Relaxed structures from a DFT study of interstitial F in HfO2 (P42/nmc)

They can include metastable forms and reference structures, such as a clean host or a free molecule. Learned potentials proposed many of the starting structures, and made any amorphous part.

A periodic cell (FHf20O40, charge +1), relaxed in HSE06:
61
Lattice="3.5764 7.1528 -5.2019 3.5764 7.1528 5.2019 7.1528 -3.5764 -5.2019" pbc="T T T"
O 9.797 2.583 -8.153
O 8.062 4.487 -7.575
Hf 6.267 4.524 -6.534
Hf 9.836 4.501 -6.465
O 12.977 9.709 -5.635
O 9.895 2.683 -5.497
O 6.151 2.76 -5.471
O 9.672 6.298 -5.523
O 6.274 6.259 -5.43
O 14.161 10.454 -5.376
O 8.009 1.056 -4.979
O 8.036 4.468 -5
O 11.597 7.934 -4.965
O 4.313 4.473 -4.894
O 7.995 8.137 -4.944
F 5.064 8.152 -4.578
Hf 8.048 6.301 -4
Hf 8.064 -0.652 -3.936
Hf 4.542 2.618 -3.937
Hf 8.074 2.787 -3.871
Hf 11.564 9.806 -3.912
Hf 11.709 6.241 -3.786
Hf 8.028 9.868 -3.85
Hf 4.559 6.181 -3.717
O 6.331 -0.886 -2.876
O 9.877 2.932 -2.939
O 9.802 6.238 -2.904
O 6.275 2.631 -2.844
O 2.792 2.765 -2.821
O 6.363 6.323 -2.796
O 6.239 9.82 -2.778
O 9.823 9.894 -2.843
O 8.135 0.916 -2.394
O 7.948 4.486 -2.425
O 11.593 8.035 -2.364
O 4.499 0.876 -2.34
O 4.556 4.578 -2.296
O 8.084 8.105 -2.334
O 7.998 11.656 -2.325
O 4.448 7.868 -2.241
Hf 9.751 4.605 -1.517
Hf 2.684 4.531 -1.375
Hf 6.272 7.974 -1.354
Hf 6.335 0.91 -1.329
Hf 2.786 0.967 -1.255
Hf 9.837 8.087 -1.253
Hf 6.291 4.489 -1.197
Hf 6.304 11.386 -1.234
O 10.135 6.22 -0.295
O 6.338 2.667 -0.24
O 2.672 2.823 -0.237
O 6.253 6.309 -0.189
O 6.325 9.68 -0.176
O 8.064 4.54 0.224
O 4.573 4.477 0.299
O 8.23 7.951 0.278
O 4.375 8.103 0.334
Hf 4.484 6.277 1.278
Hf 8.047 6.226 1.383
O 6.25 6.275 2.387
O 4.561 8.238 2.987

A periodic cell (FHf20O40, net moment 1 μB), relaxed in HSE06:
61
Lattice="3.5764 7.1528 -5.2019 3.5764 7.1528 5.2019 7.1528 -3.5764 -5.2019" pbc="T T T"
O 10.715 3.563 -10.374
O 9.791 2.544 -8.141
O 8.087 4.499 -7.587
Hf 6.298 4.492 -6.567
Hf 9.841 4.48 -6.466
O 6.125 2.74 -5.511
O 9.918 2.668 -5.508
O 9.617 6.261 -5.543
O 6.305 6.219 -5.439
O 8.019 1.031 -4.974
O 8.036 4.414 -5.004
O 4.291 4.507 -4.899
O 11.468 7.901 -4.906
O 8.028 8.109 -4.935
F 5.353 8.166 -4.442
Hf 4.522 2.652 -3.958
Hf 8.057 6.247 -4.003
Hf 11.608 9.821 -4.001
Hf 8.077 -0.681 -3.918
Hf 8.057 9.862 -3.873
Hf 8.065 2.75 -3.849
Hf 11.686 6.234 -3.751
Hf 4.57 6.199 -3.711
O 9.888 2.882 -2.956
O 6.337 -0.895 -2.878
O 6.259 2.584 -2.889
O 9.777 6.222 -2.873
O 9.861 9.914 -2.897
O 2.788 2.733 -2.834
O 6.385 6.311 -2.766
O 6.27 9.888 -2.783
O 8.105 0.876 -2.403
O 7.941 4.444 -2.433
O 4.496 0.855 -2.33
O 4.559 4.542 -2.315
O 11.596 7.99 -2.334
O 8.091 8.152 -2.334
O 8.031 11.685 -2.322
O 4.458 7.892 -2.237
Hf 2.689 4.524 -1.381
Hf 9.751 4.489 -1.446
Hf 6.299 8.033 -1.35
Hf 6.322 0.907 -1.306
Hf 9.844 8.039 -1.263
Hf 6.311 11.497 -1.252
Hf 2.79 0.937 -1.241
Hf 6.288 4.538 -1.202
O 9.121 2.564 -0.613
O 6.279 2.69 -0.282
O 2.71 2.819 -0.266
O 10.111 6.214 -0.278
O 6.205 6.353 -0.203
O 6.289 9.745 -0.198
O 7.998 4.585 0.226
O 4.58 4.493 0.299
O 8.174 7.969 0.263
O 4.343 8.118 0.351
Hf 4.504 6.281 1.269
Hf 8.07 6.254 1.394
O 6.268 6.283 2.378
O 4.554 8.21 3.012

A periodic cell (FHf20O40, charge -1), relaxed in HSE06:
61
Lattice="3.5764 7.1528 -5.2019 3.5764 7.1528 5.2019 7.1528 -3.5764 -5.2019" pbc="T T T"
O 9.91 2.589 -8.016
O 8.199 4.428 -7.594
Hf 6.426 4.527 -6.584
Hf 9.894 4.305 -6.423
O 10.214 6.186 -5.779
O 9.791 2.53 -5.424
O 6.304 2.83 -5.422
O 6.169 6.242 -5.434
O 13.365 9.935 -5.44
O 7.954 0.818 -4.999
O 8.142 4.543 -4.999
O 8.325 7.824 -5.044
O 11.722 8.061 -4.932
O 4.219 4.523 -4.684
Hf 11.554 6.192 -4.076
Hf 4.423 6.473 -4.025
Hf 8.098 9.619 -4.027
Hf 8.051 2.679 -3.889
F 6.26 8.051 -3.902
Hf 11.624 9.833 -3.929
Hf 8.265 -0.846 -3.792
Hf 7.835 6.207 -3.793
Hf 4.412 2.753 -3.744
O 6.315 -0.639 -3.131
O 9.784 6.005 -3.13
O 6.278 2.589 -2.878
O 2.531 2.676 -2.852
O 9.822 2.778 -2.879
O 6.04 5.985 -2.764
O 9.762 9.93 -2.812
O 6.484 10.118 -2.772
O 8.149 0.946 -2.373
O 7.948 4.423 -2.374
O 8.066 7.956 -2.377
O 4.453 8.137 -2.378
O 11.475 8.091 -2.39
O 4.421 0.989 -2.34
O 4.401 4.095 -2.04
O 8.123 12.002 -2.037
Hf 6.282 0.848 -1.422
Hf 2.522 4.412 -1.385
Hf 9.817 4.512 -1.423
Hf 2.686 0.892 -1.321
Hf 6.259 8.041 -1.287
Hf 6.217 4.446 -1.185
Hf 9.78 8.209 -1.222
Hf 6.305 11.644 -1.186
O 9.46 6.329 -0.575
O 6.354 6.308 -0.269
O 6.166 9.78 -0.276
O 6.312 2.58 -0.237
O 2.776 2.698 -0.237
O 0.62 1.115 0.157
O 4.479 7.891 0.238
O 8.04 8.198 0.239
O 7.955 4.453 0.268
O 4.727 4.415 0.519
Hf 8.121 6.318 1.13
Hf 4.535 6.186 1.457
O 6.414 6.267 2.354
O 4.527 7.954 2.861

A periodic cell (FHf20O40, net moment 1 μB), relaxed in HSE06:
61
Lattice="3.5764 7.1528 -5.2019 3.5764 7.1528 5.2019 7.1528 -3.5764 -5.2019" pbc="T T T"
O 9.913 2.594 -8.027
O 8.221 4.462 -7.621
Hf 6.441 4.563 -6.601
Hf 9.908 4.314 -6.414
O 10.19 6.202 -5.754
O 13.4 9.892 -5.458
O 9.806 2.518 -5.435
O 6.279 2.87 -5.429
O 6.17 6.221 -5.442
O 8.255 7.866 -5.052
O 7.479 -2.297 -4.982
O 7.896 0.835 -5.037
O 8.157 4.529 -5.02
O 11.726 8.063 -4.972
O 4.228 4.535 -4.653
Hf 11.556 6.237 -4.051
F 6.032 8.059 -4.098
Hf 4.409 6.504 -4.034
Hf 8.123 9.668 -4.024
Hf 11.652 9.838 -3.96
Hf 8.044 2.682 -3.919
Hf 8.276 -0.814 -3.755
Hf 4.417 2.733 -3.756
Hf 7.84 6.193 -3.794
O 6.319 -0.597 -3.129
O 9.794 5.949 -3.13
O 6.295 2.557 -2.895
O 9.817 2.786 -2.909
O 2.535 2.629 -2.823
O 6.036 6.034 -2.766
O 9.797 9.903 -2.805
O 6.52 10.006 -2.718
O 8.204 0.913 -2.391
O 4.444 0.979 -2.35
O 7.926 4.427 -2.403
O 8.066 7.888 -2.388
O 11.482 8.047 -2.44
O 4.469 8.164 -2.339
O 8.127 11.955 -2.06
O 4.412 4.077 -2.045
Hf 9.808 4.414 -1.486
Hf 6.317 0.855 -1.434
Hf 2.528 4.411 -1.416
Hf 2.77 0.925 -1.278
Hf 6.277 8.038 -1.264
Hf 9.803 8.301 -1.251
Hf 6.213 4.463 -1.193
Hf 6.35 11.59 -1.166
O 9.513 6.297 -0.588
O 6.323 2.586 -0.241
O 2.778 2.761 -0.208
O 6.38 6.304 -0.244
O 6.221 9.766 -0.206
O 7.99 4.449 0.236
O 8.108 8.15 0.219
O 4.49 7.912 0.277
O 4.762 4.43 0.521
Hf 8.11 6.28 1.197
Hf 4.551 6.207 1.471
O 6.432 6.254 2.365
O 4.561 7.856 2.975

A periodic cell (FHf20O40, charge +2, net moment 1 μB), relaxed in HSE06:
61
Lattice="3.5764 7.1528 -5.2019 3.5764 7.1528 5.2019 7.1528 -3.5764 -5.2019" pbc="T T T"
O 9.801 2.674 -8.018
O 7.934 4.444 -7.624
F 7.992 1.336 -6.85
Hf 9.771 4.499 -6.61
Hf 6.264 4.477 -6.46
O 6.27 6.262 -5.465
O 9.824 6.297 -5.548
O 6.317 2.71 -5.364
O 9.723 2.75 -5.389
O 13.364 9.813 -5.406
O 4.449 4.427 -4.972
O 8.056 4.59 -5.03
O 8.019 8.151 -5.006
O 11.398 8.167 -4.819
O 8.063 0.948 -4.325
Hf 11.468 6.211 -4.133
Hf 8.034 -1.036 -3.91
Hf 4.751 2.713 -3.878
Hf 8.159 2.925 -3.891
Hf 4.419 6.206 -3.898
Hf 8.024 6.373 -3.935
Hf 8.047 9.91 -3.883
Hf 11.589 9.991 -3.936
O 6.221 -1.152 -2.979
O 2.905 2.291 -2.997
O 6.237 6.157 -2.903
O 9.855 6.614 -2.941
O 6.259 9.866 -2.887
O 9.86 2.67 -2.763
O 9.795 9.722 -2.831
O 6.415 2.762 -2.737
O 4.6 0.838 -2.386
O 8.19 4.614 -2.425
O 4.48 7.992 -2.445
O 7.88 8.037 -2.406
O 8.092 11.615 -2.351
O 4.519 4.405 -2.339
O 8.005 0.76 -2.204
Hf 6.39 4.599 -1.363
Hf 2.678 0.88 -1.319
Hf 6.152 8.11 -1.307
Hf 9.588 8.066 -1.341
Hf 6.308 11.622 -1.334
Hf 6.253 1.077 -1.165
Hf 9.912 4.461 -1.234
Hf 2.849 4.572 -1.187
O 2.531 2.729 -0.355
O 9.991 6.329 -0.328
O 6.038 9.872 -0.325
O 6.203 2.883 -0.189
O 6.262 6.313 -0.243
O 4.377 7.984 0.112
O 0.899 0.797 0.166
O 8.101 4.565 0.169
O 8.071 8.116 0.187
O 4.348 4.554 0.294
Hf 4.465 6.327 1.327
Hf 8.021 6.35 1.315
O 5.737 10.658 2.287
O 6.239 6.367 2.357
O 4.409 8.152 2.752

A periodic cell (FHf20O40, charge +5), relaxed in HSE06:
61
Lattice="3.5764 7.1528 -5.2019 3.5764 7.1528 5.2019 7.1528 -3.5764 -5.2019" pbc="T T T"
O 9.64 2.689 -7.924
O 8.001 4.561 -7.591
Hf 6.116 4.269 -6.535
Hf 9.913 4.513 -6.514
O 9.796 2.769 -5.367
O 9.849 6.284 -5.397
O 6.22 2.649 -5.326
O 13.308 9.905 -5.336
O 7.908 4.564 -5.162
O 7.993 0.956 -5.066
O 4.526 4.59 -5.095
O 11.585 7.993 -5.117
O 7.979 8.1 -5.128
Hf 7.948 2.751 -3.961
Hf 8.263 6.339 -4.042
F 6.207 6.394 -4.018
Hf 8.053 -0.797 -3.943
Hf 4.5 2.83 -3.939
Hf 11.672 6.232 -3.922
Hf 4.157 6.326 -3.916
Hf 11.484 9.558 -3.877
Hf 7.933 9.864 -3.885
O 6.325 -0.855 -2.773
O 9.774 2.944 -2.821
O 9.862 6.133 -2.784
O 6.194 2.704 -2.725
O 2.753 2.848 -2.741
O 7.566 4.795 -2.675
O 6.182 9.8 -2.735
O 9.714 9.801 -2.705
O 4.459 0.909 -2.517
O 8.07 1.006 -2.498
O 4.473 4.722 -2.477
O 7.954 7.891 -2.482
O 11.522 7.994 -2.462
O 7.912 11.649 -2.49
O 4.512 7.837 -2.426
O 2.603 -0.829 -1.545
Hf 6.282 0.947 -1.374
O 8.075 4.359 -1.4
Hf 2.764 1.244 -1.343
Hf 10.145 4.501 -1.336
Hf 2.599 4.607 -1.307
Hf 9.73 7.996 -1.313
Hf 6.197 11.681 -1.323
Hf 6.022 4.416 -1.182
Hf 6.253 8.166 -1.241
O 6.367 6.251 -0.303
O 9.752 6.244 -0.16
O 6.267 9.928 -0.153
O 6.254 2.696 -0.085
O 2.648 2.836 -0.115
O 0.96 0.93 0.092
O 4.484 8.076 0.113
O 8.018 8.192 0.1
O 4.399 4.514 0.162
Hf 4.316 6.311 1.24
Hf 8.132 6.539 1.258
O 8.034 4.47 1.371
O 6.228 6.184 2.232
O 4.647 8.118 2.654

A periodic cell (FHf20O40, charge +4, net moment 1 μB), relaxed in HSE06:
61
Lattice="3.5764 7.1528 -5.2019 3.5764 7.1528 5.2019 7.1528 -3.5764 -5.2019" pbc="T T T"
O 9.641 2.698 -7.997
O 8.021 4.533 -7.475
Hf 9.868 4.535 -6.588
Hf 6.215 4.231 -6.496
O 9.759 6.339 -5.502
O 9.768 2.788 -5.405
O 13.415 9.927 -5.398
O 6.25 2.544 -5.348
O 7.88 8.073 -5.098
O 8.009 0.873 -4.997
O 11.612 8.115 -5.012
O 4.611 4.539 -4.949
O 7.829 4.529 -4.819
Hf 8.261 6.379 -4.066
Hf 8.089 -0.928 -3.977
Hf 4.554 2.674 -3.966
Hf 8 2.607 -3.942
Hf 4.202 6.262 -3.888
Hf 11.733 6.382 -3.892
F 6.214 6.499 -3.895
Hf 11.474 9.863 -3.88
Hf 7.946 9.857 -3.811
O 6.35 -0.928 -2.858
O 9.859 2.84 -2.826
O 2.819 2.856 -2.77
O 9.875 6.131 -2.845
O 6.145 9.797 -2.755
O 6.228 2.808 -2.744
O 9.78 9.779 -2.719
O 4.516 0.889 -2.499
O 4.491 7.872 -2.458
O 7.974 7.969 -2.455
O 8.061 1.019 -2.416
O 11.556 7.954 -2.366
O 4.461 4.821 -2.299
O 7.437 5.295 -2.337
O 7.974 11.462 -2.312
O 8.094 4.273 -1.859
O 2.563 -0.847 -1.531
Hf 6.28 0.969 -1.361
Hf 2.817 1.234 -1.363
Hf 10.223 4.463 -1.386
Hf 2.61 4.601 -1.316
Hf 9.748 7.936 -1.314
Hf 6.238 11.705 -1.3
Hf 6.227 8.196 -1.24
Hf 5.997 4.412 -1.014
O 6.046 6.366 -0.32
O 2.69 2.839 -0.156
O 9.767 6.144 -0.232
O 6.305 9.935 -0.153
O 6.091 2.595 -0.097
O 1.026 0.896 0.055
O 4.407 8.231 0.103
O 7.997 8.023 0.157
O 4.406 4.526 0.323
O 7.681 4.502 0.432
Hf 4.374 6.455 1.127
Hf 8.158 6.258 1.308
O 6.197 6.156 2.245
O 4.687 8.143 2.622

A periodic cell (FHf20O40, charge +3), relaxed in DD-RSH-CAM:
61
Lattice="3.5764 7.1528 -5.2019 3.5764 7.1528 5.2019 7.1528 -3.5764 -5.2019" pbc="T T T"
O 9.778 2.669 -7.989
O 7.916 4.456 -7.664
F 7.996 1.239 -6.635
Hf 9.764 4.5 -6.625
Hf 6.296 4.45 -6.441
O 9.822 6.334 -5.581
O 6.303 6.259 -5.487
O 13.387 9.805 -5.379
O 6.391 2.689 -5.297
O 9.67 2.687 -5.344
O 8.096 4.619 -5.076
O 4.45 4.38 -4.993
O 7.998 8.202 -5.048
O 11.436 8.183 -4.93
Hf 11.455 6.225 -4.175
Hf 8.009 6.408 -3.973
Hf 11.597 10.009 -3.984
Hf 8.046 -1.156 -3.949
Hf 4.787 2.657 -3.86
Hf 8.164 3.009 -3.876
Hf 4.412 6.154 -3.895
Hf 8.064 9.933 -3.841
O 7.915 0.92 -3.683
O 6.226 -1.217 -3.008
O 2.911 2.349 -2.974
O 9.844 6.67 -2.987
O 6.252 6.157 -2.913
O 6.243 9.919 -2.891
O 9.839 9.685 -2.795
O 9.859 2.646 -2.732
O 6.425 2.794 -2.674
O 8.211 4.63 -2.472
O 4.493 7.973 -2.498
O 4.622 0.859 -2.443
O 4.533 4.437 -2.381
O 7.862 8.069 -2.446
O 8.13 11.601 -2.353
O 7.973 0.788 -2.27
Hf 2.631 0.884 -1.355
Hf 6.394 4.61 -1.375
Hf 9.586 8.048 -1.37
Hf 6.153 8.096 -1.32
Hf 6.364 11.608 -1.31
Hf 9.92 4.444 -1.245
Hf 2.866 4.561 -1.218
Hf 6.187 1.119 -1.124
O 2.443 2.758 -0.343
O 10.066 6.333 -0.343
O 6.003 9.856 -0.346
O 6.256 6.319 -0.247
O 6.215 2.908 -0.135
O 0.924 0.737 0.101
O 8.124 4.576 0.117
O 4.318 7.979 0.076
O 8.086 8.105 0.148
O 4.359 4.546 0.272
Hf 4.446 6.327 1.307
Hf 8.015 6.344 1.314
O 6.228 6.416 2.338
O 5.717 10.67 2.255
O 4.388 8.177 2.702

A periodic cell (FHf20O40, charge +1), relaxed in DD-RSH-CAM:
61
Lattice="3.5764 7.1528 -5.2019 3.5764 7.1528 5.2019 7.1528 -3.5764 -5.2019" pbc="T T T"
O 9.796 2.58 -8.153
O 8.065 4.491 -7.57
Hf 6.27 4.524 -6.534
Hf 9.838 4.501 -6.461
O 12.981 9.714 -5.635
O 9.893 2.681 -5.502
O 6.151 2.76 -5.474
O 9.669 6.298 -5.526
O 6.277 6.259 -5.432
O 14.156 10.455 -5.375
O 8.009 1.052 -4.971
O 8.037 4.467 -4.993
O 11.598 7.935 -4.961
O 4.316 4.475 -4.891
O 7.991 8.135 -4.937
F 5.056 8.151 -4.58
Hf 8.048 6.298 -3.999
Hf 8.064 -0.658 -3.936
Hf 4.539 2.62 -3.939
Hf 8.072 2.786 -3.869
Hf 11.567 9.808 -3.916
Hf 11.706 6.242 -3.786
Hf 8.033 9.867 -3.848
Hf 4.555 6.183 -3.716
O 6.33 -0.883 -2.881
O 9.879 2.933 -2.944
O 9.801 6.23 -2.905
O 6.272 2.631 -2.85
O 2.79 2.764 -2.825
O 6.361 6.327 -2.802
O 6.243 9.826 -2.783
O 9.829 9.893 -2.848
O 8.132 0.908 -2.39
O 7.952 4.482 -2.418
O 11.592 8.035 -2.359
O 4.495 0.878 -2.334
O 4.556 4.585 -2.293
O 8.087 8.106 -2.329
O 8.002 11.651 -2.32
O 4.448 7.868 -2.24
Hf 9.756 4.603 -1.518
Hf 2.683 4.529 -1.376
Hf 6.274 7.976 -1.357
Hf 6.332 0.909 -1.33
Hf 2.784 0.966 -1.25
Hf 6.291 4.49 -1.198
Hf 9.839 8.089 -1.249
Hf 6.304 11.391 -1.236
O 10.133 6.222 -0.299
O 6.341 2.666 -0.246
O 2.672 2.82 -0.239
O 6.251 6.31 -0.198
O 6.325 9.685 -0.187
O 8.057 4.541 0.229
O 4.577 4.475 0.303
O 8.231 7.954 0.284
O 4.378 8.103 0.339
Hf 4.485 6.276 1.273
Hf 8.046 6.228 1.384
O 6.249 6.271 2.382
O 4.563 8.239 2.988

A periodic cell (FHf20O40, net moment 1 μB), relaxed in DD-RSH-CAM:
61
Lattice="3.5764 7.1528 -5.2019 3.5764 7.1528 5.2019 7.1528 -3.5764 -5.2019" pbc="T T T"
O 10.718 3.569 -10.371
O 9.792 2.541 -8.142
O 8.089 4.503 -7.581
Hf 6.299 4.493 -6.569
Hf 9.841 4.48 -6.464
O 6.125 2.74 -5.515
O 9.918 2.667 -5.513
O 9.615 6.262 -5.545
O 6.307 6.22 -5.441
O 8.018 1.029 -4.966
O 8.036 4.415 -4.998
O 4.294 4.507 -4.893
O 11.468 7.9 -4.903
O 8.024 8.109 -4.93
F 5.34 8.167 -4.447
Hf 4.52 2.652 -3.961
Hf 8.057 6.247 -4.004
Hf 11.613 9.821 -4.01
Hf 8.077 -0.682 -3.917
Hf 8.06 9.862 -3.871
Hf 8.062 2.75 -3.848
Hf 4.571 6.197 -3.704
Hf 11.684 6.235 -3.749
O 9.887 2.885 -2.962
O 6.337 -0.894 -2.883
O 6.257 2.584 -2.895
O 9.776 6.217 -2.877
O 9.865 9.915 -2.904
O 2.787 2.734 -2.838
O 6.384 6.313 -2.771
O 6.271 9.889 -2.788
O 8.103 0.871 -2.4
O 7.942 4.443 -2.429
O 4.494 0.854 -2.324
O 4.559 4.547 -2.309
O 11.596 7.986 -2.329
O 8.093 8.152 -2.328
O 8.031 11.684 -2.317
O 4.459 7.891 -2.235
Hf 2.688 4.522 -1.382
Hf 9.75 4.486 -1.449
Hf 6.301 8.034 -1.351
Hf 6.32 0.905 -1.307
Hf 9.845 8.04 -1.26
Hf 6.309 11.502 -1.253
Hf 2.788 0.938 -1.237
Hf 6.289 4.536 -1.2
O 9.131 2.567 -0.611
O 6.281 2.687 -0.286
O 2.709 2.818 -0.268
O 10.109 6.215 -0.282
O 6.203 6.353 -0.209
O 6.291 9.748 -0.206
O 7.994 4.586 0.228
O 4.583 4.491 0.303
O 8.175 7.969 0.268
O 4.344 8.118 0.356
Hf 4.504 6.28 1.266
Hf 8.069 6.254 1.395
O 6.267 6.281 2.373
O 4.554 8.21 3.016

A periodic cell (FHf20O40, charge -1), relaxed in DD-RSH-CAM:
61
Lattice="3.5764 7.1528 -5.2019 3.5764 7.1528 5.2019 7.1528 -3.5764 -5.2019" pbc="T T T"
O 9.91 2.592 -8.023
O 8.193 4.427 -7.585
Hf 6.419 4.526 -6.585
Hf 9.893 4.311 -6.429
O 10.211 6.19 -5.774
O 9.79 2.536 -5.431
O 6.306 2.825 -5.429
O 6.174 6.243 -5.44
O 13.367 9.929 -5.444
O 7.958 0.819 -4.993
O 8.139 4.543 -4.993
O 8.324 7.834 -5.039
O 11.723 8.062 -4.929
O 4.22 4.519 -4.685
Hf 11.558 6.197 -4.072
Hf 4.432 6.466 -4.02
Hf 8.089 9.626 -4.019
Hf 8.049 2.679 -3.887
F 6.26 8.051 -3.904
Hf 11.624 9.833 -3.925
Hf 8.258 -0.855 -3.794
Hf 7.842 6.217 -3.793
Hf 4.415 2.75 -3.743
O 6.311 -0.64 -3.129
O 9.788 6.005 -3.13
O 6.278 2.588 -2.882
O 2.535 2.677 -2.856
O 9.821 2.778 -2.884
O 6.05 5.986 -2.771
O 9.763 9.927 -2.82
O 6.472 10.117 -2.778
O 8.144 0.943 -2.369
O 7.955 4.425 -2.37
O 8.065 7.96 -2.371
O 4.456 8.133 -2.372
O 11.48 8.094 -2.382
O 4.42 0.992 -2.335
O 4.406 4.098 -2.041
O 8.118 11.998 -2.039
Hf 6.28 0.852 -1.42
Hf 2.527 4.412 -1.386
Hf 9.819 4.509 -1.421
Hf 2.685 0.892 -1.32
Hf 6.261 8.041 -1.294
Hf 6.221 4.449 -1.191
Hf 9.78 8.203 -1.226
Hf 6.302 11.641 -1.191
O 9.464 6.325 -0.572
O 6.357 6.309 -0.273
O 6.163 9.779 -0.28
O 6.309 2.585 -0.241
O 2.772 2.696 -0.242
O 0.621 1.104 0.162
O 4.478 7.894 0.241
O 8.042 8.195 0.243
O 7.954 4.452 0.272
O 4.726 4.42 0.517
Hf 8.119 6.315 1.131
Hf 4.533 6.188 1.46
O 6.412 6.266 2.35
O 4.526 7.951 2.865

A periodic cell (FHf20O40, net moment 1 μB), relaxed in DD-RSH-CAM:
61
Lattice="3.5764 7.1528 -5.2019 3.5764 7.1528 5.2019 7.1528 -3.5764 -5.2019" pbc="T T T"
O 9.918 2.611 -8.031
O 8.196 4.459 -7.595
Hf 6.416 4.575 -6.589
Hf 9.892 4.313 -6.423
O 10.176 6.2 -5.77
O 13.362 9.879 -5.458
O 9.775 2.518 -5.437
O 6.295 2.879 -5.426
O 6.162 6.248 -5.441
O 7.607 -2.403 -5.012
O 7.881 0.811 -5.035
O 8.148 4.538 -4.997
O 8.279 7.876 -5.047
O 11.713 8.047 -4.962
O 4.232 4.527 -4.668
Hf 11.558 6.212 -4.062
Hf 4.441 6.492 -4.016
F 6.137 8.061 -4.011
Hf 8.108 9.667 -4.019
Hf 11.659 9.837 -3.961
Hf 8.037 2.675 -3.914
Hf 8.274 -0.853 -3.77
Hf 4.41 2.738 -3.757
Hf 7.869 6.205 -3.794
O 6.318 -0.631 -3.175
O 9.801 5.966 -3.118
O 6.284 2.545 -2.9
O 9.817 2.793 -2.909
O 2.535 2.65 -2.824
O 6.067 6.035 -2.755
O 9.78 9.909 -2.808
O 6.507 10.02 -2.716
O 8.188 0.909 -2.393
O 7.944 4.422 -2.374
O 8.083 7.896 -2.367
O 11.496 8.094 -2.429
O 4.468 8.155 -2.35
O 4.428 0.952 -2.347
O 8.108 11.96 -2.062
O 4.422 4.093 -2.049
Hf 9.835 4.382 -1.473
Hf 6.311 0.864 -1.432
Hf 2.54 4.417 -1.414
Hf 2.74 0.928 -1.273
Hf 6.282 8.037 -1.288
Hf 9.816 8.338 -1.264
Hf 6.228 4.467 -1.186
Hf 6.328 11.582 -1.166
O 9.503 6.32 -0.628
O 6.338 2.596 -0.248
O 2.763 2.746 -0.21
O 6.368 6.314 -0.239
O 6.209 9.757 -0.215
O 8.105 8.167 0.228
O 7.998 4.474 0.261
O 4.463 7.904 0.259
O 4.744 4.425 0.512
Hf 8.075 6.309 1.21
Hf 4.54 6.204 1.458
O 6.405 6.239 2.365
O 4.56 7.88 2.921

A periodic cell (FHf20O40, charge +2, net moment 1 μB), relaxed in DD-RSH-CAM:
61
Lattice="3.5764 7.1528 -5.2019 3.5764 7.1528 5.2019 7.1528 -3.5764 -5.2019" pbc="T T T"
O 9.798 2.677 -8.019
O 7.937 4.441 -7.613
F 7.992 1.315 -6.833
Hf 9.771 4.499 -6.601
Hf 6.259 4.48 -6.458
O 6.269 6.27 -5.471
O 9.837 6.298 -5.542
O 6.314 2.71 -5.373
O 9.715 2.746 -5.394
O 13.364 9.814 -5.411
O 4.455 4.429 -4.964
O 8.056 4.597 -5.021
O 8.017 8.15 -5.002
O 11.403 8.167 -4.815
O 8.051 0.948 -4.326
Hf 11.472 6.216 -4.125
Hf 8.033 -1.041 -3.899
Hf 4.75 2.709 -3.885
Hf 8.156 2.935 -3.885
Hf 4.421 6.209 -3.903
Hf 8.02 6.378 -3.934
Hf 8.045 9.91 -3.887
Hf 11.588 9.995 -3.939
O 6.22 -1.158 -2.975
O 2.897 2.298 -3
O 6.236 6.161 -2.903
O 9.851 6.605 -2.939
O 6.258 9.858 -2.891
O 9.86 2.68 -2.771
O 9.795 9.721 -2.833
O 6.41 2.773 -2.747
O 4.604 0.839 -2.385
O 8.186 4.607 -2.42
O 4.475 7.999 -2.438
O 7.883 8.035 -2.399
O 8.088 11.615 -2.351
O 4.518 4.413 -2.343
O 8.006 0.772 -2.219
Hf 6.384 4.593 -1.363
Hf 2.683 0.883 -1.326
Hf 6.151 8.108 -1.303
Hf 9.591 8.066 -1.341
Hf 6.296 11.625 -1.343
Hf 6.264 1.064 -1.174
Hf 9.914 4.463 -1.235
Hf 2.851 4.571 -1.195
O 2.536 2.729 -0.357
O 9.991 6.331 -0.329
O 6.033 9.878 -0.33
O 6.212 2.872 -0.198
O 6.263 6.311 -0.249
O 4.378 7.988 0.125
O 0.897 0.803 0.173
O 8.099 4.566 0.173
O 8.076 8.112 0.187
O 4.354 4.552 0.286
Hf 4.463 6.326 1.328
Hf 8.025 6.346 1.314
O 6.243 6.366 2.35
O 5.737 10.645 2.29
O 4.416 8.144 2.762

A periodic cell (FHf20O40, charge +5), relaxed in DD-RSH-CAM:
61
Lattice="3.5764 7.1528 -5.2019 3.5764 7.1528 5.2019 7.1528 -3.5764 -5.2019" pbc="T T T"
O 9.637 2.698 -7.927
O 7.995 4.571 -7.608
Hf 6.117 4.258 -6.532
Hf 9.909 4.516 -6.514
O 9.795 2.769 -5.372
O 9.824 6.29 -5.404
O 6.216 2.637 -5.331
O 13.322 9.898 -5.335
O 7.889 4.563 -5.155
O 8.007 0.948 -5.056
O 4.542 4.587 -5.086
O 11.589 7.992 -5.105
O 7.959 8.102 -5.116
Hf 7.951 2.747 -3.961
Hf 8.252 6.339 -4.037
F 6.203 6.402 -3.952
Hf 8.063 -0.809 -3.945
Hf 4.501 2.817 -3.941
Hf 11.669 6.234 -3.92
Hf 4.161 6.324 -3.909
Hf 11.484 9.557 -3.873
Hf 7.933 9.865 -3.898
O 6.332 -0.859 -2.773
O 2.747 2.832 -2.76
O 9.771 2.943 -2.822
O 9.859 6.149 -2.785
O 6.195 9.804 -2.751
O 6.198 2.702 -2.731
O 7.591 4.756 -2.678
O 9.714 9.8 -2.71
O 4.476 0.914 -2.51
O 8.075 1.006 -2.481
O 4.459 4.712 -2.475
O 7.958 7.884 -2.467
O 11.525 8.003 -2.455
O 7.927 11.668 -2.488
O 4.501 7.854 -2.429
O 2.614 -0.834 -1.566
Hf 6.295 0.948 -1.374
Hf 2.762 1.235 -1.36
O 8.074 4.404 -1.385
Hf 10.143 4.494 -1.337
Hf 2.595 4.607 -1.305
Hf 9.726 7.988 -1.313
Hf 6.207 11.683 -1.326
Hf 6.018 4.416 -1.193
Hf 6.25 8.164 -1.245
O 6.315 6.259 -0.329
O 9.767 6.244 -0.154
O 6.279 9.928 -0.166
O 6.258 2.694 -0.089
O 2.646 2.831 -0.136
O 0.963 0.922 0.09
O 4.473 8.092 0.117
O 8.013 8.17 0.111
O 4.4 4.504 0.164
Hf 4.316 6.306 1.233
Hf 8.156 6.535 1.281
O 8.02 4.472 1.378
O 6.235 6.232 2.214
O 4.632 8.123 2.656
